Relaxed structures: Mg3Y3Ir2Zn

One point defect at a time was put into Mg3Y3Ir2Zn: Y vacancy; Zn interstitial. The perfect cell has 27 atoms. Its lattice was held, and the atoms relaxed.

Mg3Y3Ir2Zn (P31m), relaxed in r2SCAN:
{"group": "P31m", "cell": {"a": 7.402, "c": 3.981}, "sites": [["Ir", "2b", "1/3", "2/3", 0.4995], ["Mg", "3c", 0, 0.2499, 0.5001], ["Y", "3c", 0, 0.5804, 0.0002], ["Zn", "1a", 0, 0, 0.0001]]}

Mg3Y3Ir2Zn (P31m), relaxed in PBEsol:
{"group": "P31m", "cell": {"a": 7.367, "c": 3.919}, "sites": [["Ir", "2b", "1/3", "2/3", 0.4995], ["Mg", "3c", 0, 0.2516, 0.5002], ["Y", "3c", 0, 0.5813, 0.0002], ["Zn", "1a", 0, 0, 0.9999]]}

A neutral Y vacancy in Mg3Y3Ir2Zn (P31m), 27-atom cell, relaxed in r2SCAN:
26
Lattice="-3.7012 6.4107 3.9813 -3.7012 -6.4107 3.9813 7.4024 0 3.9813" pbc="T T T"
Mg -0.825 -1.713 1.804
Mg 1.896 -0.142 1.804
Mg -0.862 1.494 1.757
Y -2.059 -3.855 3.795
Y -2.959 -0.16 3.835
Y 4.368 -0.144 3.795
Y 1.619 2.483 3.835
Y -2.071 3.587 3.769
Y 1.643 -2.845 3.882
Zn 0.105 -0.181 3.882
Ir 0.097 -4.429 5.839
Ir -3.559 -2.256 5.836
Ir 3.787 -2.299 5.839
Mg -0.839 1.454 5.837
Ir -3.6 1.972 5.791
Ir 3.733 1.955 5.836
Ir 0.093 4.104 5.791
Zn 2.772 -4.801 5.991
Mg -0.792 -1.767 5.969
Mg 1.926 -0.197 5.969
Mg 1.679 -2.907 7.838
Y -3.083 -0.092 7.829
Y 1.621 2.624 7.829
Mg -0.797 -1.731 9.657
Mg 1.898 -0.175 9.657
Zn 0.067 -0.117 11.651

A neutral Y vacancy in Mg3Y3Ir2Zn (P31m), 27-atom cell, relaxed in PBEsol:
26
Lattice="-3.6833 6.3796 3.9193 -3.6833 -6.3796 3.9193 7.3666 0 3.9193" pbc="T T T"
Mg -0.859 1.488 1.746
Mg -0.823 -1.712 1.782
Mg 1.894 -0.143 1.782
Y -2.05 -3.84 3.739
Y 4.351 -0.144 3.739
Y -2.064 3.575 3.717
Y 1.634 -2.829 3.824
Y -2.939 -0.161 3.779
Zn 0.103 -0.178 3.829
Y 1.609 2.465 3.779
Ir 0.095 -4.411 5.747
Ir 3.772 -2.288 5.747
Ir -3.551 -2.247 5.748
Ir -3.59 1.969 5.7
Ir 3.721 1.951 5.748
Ir 0.09 4.093 5.7
Mg -0.837 1.45 5.765
Mg -0.795 -1.762 5.879
Mg 1.924 -0.193 5.879
Mg 1.681 -2.912 7.704
Y -3.072 -0.091 7.7
Y 1.615 2.615 7.7
Mg -0.8 -1.714 9.493
Mg 1.885 -0.165 9.493
Zn -0.913 1.582 9.776
Zn 0.063 -0.109 11.475

A neutral Zn interstitial in Mg3Y3Ir2Zn (P31m), 27-atom cell, relaxed in r2SCAN:
{"group": "R3", "cell": {"a": 12.821, "c": 11.944}, "sites": [["Ir", "3a", 0, 0, 0.1491], ["Ir", "3a", 0, 0, 0.5487], ["Ir", "3a", 0, 0, 0.8426], ["Ir", "9b", 0.0074, 0.3348, 0.5033], ["Mg", "9b", 0.1646, 0.7464, 0.5112], ["Mg", "9b", 0.1701, 0.745, 0.842], ["Mg", "9b", 0.1798, 0.7434, 0.1609], ["Y", "9b", 0.0559, 0.1965, 0.0048], ["Y", "9b", 0.0634, 0.1984, 0.6813], ["Y", "9b", 0.0679, 0.2348, 0.3268], ["Zn", "3a", 0, 0, 0.3502], ["Zn", "9b", 0.0008, 0.6685, 0.3396]]}

A neutral Zn interstitial in Mg3Y3Ir2Zn (P31m), 27-atom cell, relaxed in PBEsol:
{"group": "R3", "cell": {"a": 12.759, "c": 11.758}, "sites": [["Ir", "3a", 0, 0, 0.22], ["Ir", "3a", 0, 0, 0.5085], ["Ir", "3a", 0, 0, 0.8132], ["Ir", "9b", 0.0063, 0.3344, 0.17], ["Mg", "9b", 0.1664, 0.7466, 0.1772], ["Mg", "9b", 0.1718, 0.7458, 0.5089], ["Mg", "9b", 0.1806, 0.7438, 0.8276], ["Y", "9b", 0.0572, 0.1979, 0.6708], ["Y", "9b", 0.064, 0.2009, 0.3478], ["Y", "9b", 0.0693, 0.2344, 0.994], ["Zn", "3a", 0, 0, 0.0181], ["Zn", "9b", 0.0005, 0.6658, 0.6726]]}
